Relaxed structures: PtAu

In PtAu, one Pt atom in 16 was replaced by Fe or Ni. All runs used one cell of 32 atoms, in which the atoms and the lattice relaxed.

PtAu (R-3m), relaxed in PBEsol (Quantum ESPRESSO):
{"group": "R-3m", "cell": {"a": 2.812, "c": 13.911}, "sites": [["Au", "3a", 0, 0, 0], ["Pt", "3b", 0, 0, 0.5]]}

Ni substituting for Pt in PtAu (R-3m), 1 in 16, relaxed in r2SCAN (VASP):
{"group": "R-3m", "cell": {"a": 11.328, "c": 14.0}, "sites": [["Au", "3a", 0, 0, 0], ["Au", "9e", 0, 0.5, 0], ["Au", "18f", 0, 0.2504, 0], ["Au", "18h", 0.0823, 0.1647, 0.6639], ["Ni", "3b", 0, 0, 0.5], ["Pt", "9d", 0, 0.5, 0.5], ["Pt", "18g", 0, 0.2477, 0.5], ["Pt", "18h", 0.0835, 0.167, 0.1674]]}

Ni substituting for Pt in PtAu (R-3m), 1 in 16, relaxed in PBEsol (Quantum ESPRESSO):
{"group": "R-3m", "cell": {"a": 11.227, "c": 13.86}, "sites": [["Au", "3a", 0, 0, 0], ["Au", "9e", 0, 0.5, 0], ["Au", "18f", 0, 0.2503, 0], ["Au", "18h", 0.0824, 0.1648, 0.6641], ["Ni", "3b", 0, 0, 0.5], ["Pt", "9d", 0, 0.5, 0.5], ["Pt", "18g", 0, 0.2478, 0.5], ["Pt", "18h", 0.0835, 0.167, 0.1673]]}

Ni substituting for Pt in PtAu (R-3m), 1 in 16, relaxed in BEEF-vdW (VASP):
{"group": "R-3m", "cell": {"a": 11.513, "c": 14.225}, "sites": [["Au", "3a", 0, 0, 0], ["Au", "9e", 0, 0.5, 0], ["Au", "18f", 0, 0.2504, 0], ["Au", "18h", 0.0824, 0.1648, 0.6641], ["Ni", "3b", 0, 0, 0.5], ["Pt", "9d", 0, 0.5, 0.5], ["Pt", "18g", 0, 0.2477, 0.5], ["Pt", "18h", 0.0835, 0.167, 0.1673]]}
